Relaxed structures: VNbO4

In VNbO4, one V atom in 8 was replaced by Mg or Ni. All runs used one cell of 48 atoms, in which the atoms and the lattice relaxed.

VNbO4 (Pbcn), spin-polarized, relaxed in HSE06:
{"group": "Pbcn", "cell": {"a": 4.506, "b": 11.659, "c": 4.886}, "sites": [["Nb", "4c", 0, 0.1723, 0.25], ["O", "8d", 0.2302, 0.3078, 0.0717], ["O", "8d", 0.244, 0.4378, 0.585], ["V", "4c", 0, 0.4336, 0.25]]}

Mg substituting for V in VNbO4 (Pbcn), 1 in 8, spin-polarized, relaxed in r2SCAN:
48
Lattice="-4.5601 0 -4.8534 4.5529 0 -4.8465 0 -11.6462 0" pbc="T T T"
V -0.038 -5.095 -8.582
Nb -0.052 -2.027 -8.572
O -1.107 -6.522 -7.752
O -1.159 -0.744 -7.659
O -1.262 -9.438 -7.63
O -1.055 -3.617 -7.65
O 1.146 -10.927 -6.891
O 1.053 -8.1 -6.948
O 1.085 -5.065 -6.948
O 1.247 -2.227 -6.914
Nb -0.004 -9.59 -6.062
Mg -0.004 -6.59 -6.062
Nb 2.15 -3.795 -6.115
V -2.264 -0.696 -6.06
V 2.255 -0.696 -6.065
Nb -2.159 -3.795 -6.01
O 3.423 -5.083 -5.265
O -1.155 -10.927 -5.234
O 3.394 -10.914 -5.237
O -1.062 -8.1 -5.177
O 3.521 -8.025 -5.221
O -1.093 -5.065 -5.176
O -1.256 -2.227 -5.211
O 3.319 -2.191 -5.221
O -3.329 -9.454 -4.494
O 1.253 -9.438 -4.494
O -3.442 -6.552 -4.483
O -3.538 -3.622 -4.495
O 1.046 -3.617 -4.475
O -3.402 -0.73 -4.457
O 1.15 -0.744 -4.466
O 1.098 -6.522 -4.373
V -2.281 -10.939 -3.639
V 2.276 -10.916 -3.636
Nb -2.281 -7.885 -3.639
Nb 2.276 -7.806 -3.636
Nb 0.043 -2.027 -3.552
V 0.029 -5.095 -3.543
O -1.233 -9.454 -2.785
O -1.12 -6.552 -2.796
O -1.023 -3.622 -2.783
O -1.16 -0.73 -2.821
O 1.03 -8.025 -2.051
O 1.233 -2.191 -2.05
O 1.157 -10.914 -2.034
O 1.128 -5.083 -2.007
Nb -0.001 -9.601 -1.212
V -0.001 -6.534 -1.212

Mg substituting for V in VNbO4 (Pbcn), 1 in 8, spin-polarized, relaxed in PBEsol:
48
Lattice="-4.5568 0 -4.8383 4.5609 0 -4.842 0 -11.5047 0" pbc="T T T"
V 0 -5.043 -8.549
Nb -0.015 -2.04 -8.518
O -1.095 -6.438 -7.752
O -1.042 -3.594 -7.654
O -1.162 -0.714 -7.656
O -1.254 -9.367 -7.624
O 1.109 -4.969 -6.959
O 1.171 -10.807 -6.872
O 1.062 -8.009 -6.928
O 1.234 -2.149 -6.888
Nb 0.003 -9.459 -6.05
Mg 0.003 -6.476 -6.05
Nb 2.202 -3.738 -6.071
V -2.261 -0.681 -6.052
Nb -2.197 -3.738 -6.03
V 2.266 -0.681 -6.049
O 3.439 -5.024 -5.269
O -1.166 -10.807 -5.228
O 3.39 -10.793 -5.238
O -1.057 -8.009 -5.172
O 3.522 -7.919 -5.218
O -1.229 -2.149 -5.212
O 3.305 -2.131 -5.213
O -1.104 -4.969 -5.141
O -3.328 -9.38 -4.473
O 1.259 -9.367 -4.476
O -3.438 -6.472 -4.455
O -3.526 -3.564 -4.506
O 1.047 -3.594 -4.447
O -3.382 -0.721 -4.448
O 1.167 -0.714 -4.444
O 1.1 -6.438 -4.348
V -2.278 -10.826 -3.629
V 2.281 -10.809 -3.631
Nb -2.278 -7.806 -3.629
Nb 2.281 -7.728 -3.631
V 0.005 -5.043 -3.552
Nb 0.02 -2.04 -3.582
O -1.228 -9.38 -2.786
O -1.118 -6.472 -2.804
O -1.029 -3.564 -2.752
O -1.174 -0.721 -2.81
O 1.172 -10.793 -2.024
O 1.04 -7.919 -2.044
O 1.123 -5.024 -1.993
O 1.257 -2.131 -2.049
Nb 0.001 -9.464 -1.21
V 0.001 -6.442 -1.21

Mg substituting for V in VNbO4 (Pbcn), 1 in 8, spin-polarized, relaxed in HSE06:
48
Lattice="-4.5097 0 -4.8776 4.5048 0 -4.8728 0 -11.6673 0" pbc="T T T"
V -0.016 -5.069 -8.589
Nb -0.024 -2.008 -8.594
O -1.092 -6.542 -7.795
O -1.24 -9.409 -7.656
O -1.058 -3.596 -7.666
O -1.155 -0.727 -7.728
O 1.047 -8.126 -7.01
O 1.1 -5.075 -6.955
O 1.228 -2.26 -6.96
O 1.149 -10.947 -6.902
Nb -0.003 -9.64 -6.094
Mg -0.003 -6.618 -6.094
Nb -2.169 -3.831 -6.074
Nb 2.162 -3.831 -6.114
V -2.233 -0.774 -6.096
V 2.227 -0.774 -6.092
O -1.155 -10.947 -5.286
O 3.35 -10.933 -5.291
O 3.498 -8.019 -5.262
O 3.401 -5.14 -5.332
O -1.053 -8.126 -5.178
O -1.106 -5.075 -5.233
O -1.234 -2.26 -5.228
O 3.3 -2.22 -5.23
O -3.415 -6.581 -4.557
O -3.309 -9.431 -4.524
O 1.234 -9.409 -4.532
O -3.507 -3.604 -4.519
O 1.052 -3.596 -4.522
O -3.353 -0.723 -4.463
O 1.149 -0.727 -4.46
O 1.086 -6.542 -4.393
V -2.255 -10.898 -3.658
V 2.252 -10.878 -3.655
Nb -2.255 -7.893 -3.658
Nb 2.252 -7.791 -3.655
V 0.01 -5.069 -3.599
Nb 0.018 -2.008 -3.594
O -1.158 -0.723 -2.852
O -1.202 -9.431 -2.791
O -1.095 -6.581 -2.758
O -1.004 -3.604 -2.796
O 1.203 -2.22 -2.081
O 1.154 -10.933 -2.02
O 1.005 -8.019 -2.048
O 1.103 -5.14 -1.978
Nb -0.001 -9.672 -1.219
V -0.001 -6.595 -1.219

Ni substituting for V in VNbO4 (Pbcn), 1 in 8, spin-polarized, relaxed in r2SCAN:
48
Lattice="-4.5651 0 -4.8444 4.562 0 -4.8413 0 -11.6209 0" pbc="T T T"
Nb -0.039 -2.026 -8.557
V -0.035 -5.097 -8.541
O -1.112 -6.52 -7.716
O -1.257 -9.421 -7.621
O -1.053 -3.612 -7.633
O -1.155 -0.746 -7.646
O 1.149 -10.89 -6.88
O 1.062 -8.059 -6.93
O 1.095 -5.068 -6.921
O 1.255 -2.223 -6.907
Nb -0.002 -9.548 -6.054
Ni -0.002 -6.569 -6.054
Nb 2.171 -3.789 -6.098
V 2.257 -0.692 -6.057
Nb -2.175 -3.789 -6.009
V -2.261 -0.692 -6.05
O -1.153 -10.89 -5.227
O 3.401 -10.89 -5.232
O -1.066 -8.059 -5.177
O 3.532 -8.006 -5.213
O -1.099 -5.068 -5.186
O 3.435 -5.074 -5.247
O -1.259 -2.223 -5.2
O 3.326 -2.188 -5.216
O -3.329 -9.426 -4.484
O 1.253 -9.421 -4.486
O -3.449 -6.534 -4.472
O -3.544 -3.623 -4.48
O 1.049 -3.612 -4.474
O 1.152 -0.746 -4.461
O 1.108 -6.52 -4.391
O -3.404 -0.726 -4.45
V -2.283 -10.91 -3.633
V 2.281 -10.901 -3.631
Nb -2.283 -7.854 -3.633
Nb 2.281 -7.803 -3.631
V 0.031 -5.097 -3.566
Nb 0.035 -2.026 -3.55
O -1.236 -9.426 -2.781
O -1.117 -6.534 -2.794
O -1.022 -3.623 -2.786
O -1.162 -0.726 -2.816
O 1.161 -10.89 -2.03
O 1.029 -8.006 -2.049
O 1.127 -5.074 -2.016
O 1.235 -2.188 -2.047
Nb 0 -9.579 -1.211
V 0 -6.515 -1.211

Ni substituting for V in VNbO4 (Pbcn), 1 in 8, spin-polarized, relaxed in PBEsol:
48
Lattice="-4.5674 0 -4.8211 4.5759 0 -4.829 0 -11.4659 0" pbc="T T T"
V -0.002 -5.047 -8.478
Nb -0.007 -2.038 -8.491
O -1.1 -6.437 -7.681
O -1.25 -9.339 -7.603
O -1.041 -3.583 -7.622
O -1.16 -0.717 -7.628
O 1.08 -7.951 -6.901
O 1.118 -4.974 -6.907
O 1.246 -2.144 -6.87
O 1.177 -10.754 -6.847
Nb 2.228 -3.729 -6.051
Nb 0.005 -9.384 -6.031
Ni 0.005 -6.46 -6.031
Nb -2.217 -3.729 -6.011
V -2.258 -0.671 -6.027
V 2.268 -0.671 -6.036
O -1.166 -10.754 -5.216
O 3.4 -10.755 -5.221
O -1.069 -7.951 -5.162
O 3.539 -7.886 -5.202
O -1.107 -4.974 -5.155
O 3.459 -5.009 -5.23
O -1.235 -2.144 -5.193
O 3.32 -2.123 -5.2
O -3.333 -9.339 -4.457
O 1.261 -9.339 -4.46
O -3.536 -3.571 -4.479
O -3.453 -6.443 -4.438
O 1.111 -6.437 -4.381
O 1.052 -3.583 -4.441
O -3.388 -0.717 -4.431
O 1.171 -0.717 -4.435
V -2.283 -10.784 -3.617
V 2.289 -10.782 -3.621
Nb -2.283 -7.759 -3.617
Nb 2.289 -7.718 -3.621
V 0.013 -5.047 -3.585
Nb 0.018 -2.038 -3.572
O -1.232 -9.339 -2.777
O -1.112 -6.443 -2.795
O -1.029 -3.571 -2.755
O -1.177 -0.717 -2.803
O 1.178 -10.755 -2.02
O 1.039 -7.886 -2.039
O 1.119 -5.009 -2.012
O 1.258 -2.123 -2.041
Nb 0.001 -9.429 -1.206
V 0.001 -6.411 -1.206

Ni substituting for V in VNbO4 (Pbcn), 1 in 8, spin-polarized, relaxed in HSE06:
48
Lattice="-4.5134 0 -4.8723 4.5111 0 -4.8699 0 -11.6496 0" pbc="T T T"
V -0.014 -5.07 -8.562
Nb -0.015 -2.008 -8.586
O -1.097 -6.541 -7.774
O -1.238 -9.396 -7.652
O -1.059 -3.594 -7.657
O -1.153 -0.728 -7.721
O 1.055 -8.102 -7
O 1.232 -2.257 -6.957
O 1.15 -10.921 -6.895
O 1.11 -5.074 -6.941
Nb -0.001 -9.609 -6.089
Ni -0.001 -6.603 -6.089
Nb -2.18 -3.826 -6.076
Nb 2.178 -3.826 -6.102
V -2.229 -0.771 -6.09
V 2.226 -0.771 -6.088
O -1.153 -10.921 -5.282
O 3.354 -10.917 -5.287
O 3.506 -8.007 -5.259
O 3.41 -5.135 -5.32
O -1.058 -8.102 -5.178
O -1.113 -5.074 -5.237
O -1.235 -2.257 -5.221
O 3.305 -2.218 -5.228
O -3.31 -9.41 -4.519
O 1.235 -9.396 -4.525
O -3.421 -6.567 -4.55
O -3.512 -3.603 -4.51
O 1.056 -3.594 -4.521
O -3.355 -0.72 -4.46
O 1.15 -0.728 -4.456
O 1.094 -6.541 -4.404
V -2.257 -10.876 -3.654
V 2.255 -10.869 -3.653
Nb -2.257 -7.869 -3.654
Nb 2.255 -7.79 -3.653
V 0.011 -5.07 -3.616
Nb 0.012 -2.008 -3.592
O -1.204 -9.41 -2.789
O -1.093 -6.567 -2.758
O -1.002 -3.603 -2.797
O -1.159 -0.72 -2.848
O 1.205 -2.218 -2.078
O 1.157 -10.917 -2.018
O 1.004 -8.007 -2.046
O 1.1 -5.135 -1.985
Nb 0 -9.658 -1.218
V 0 -6.584 -1.218
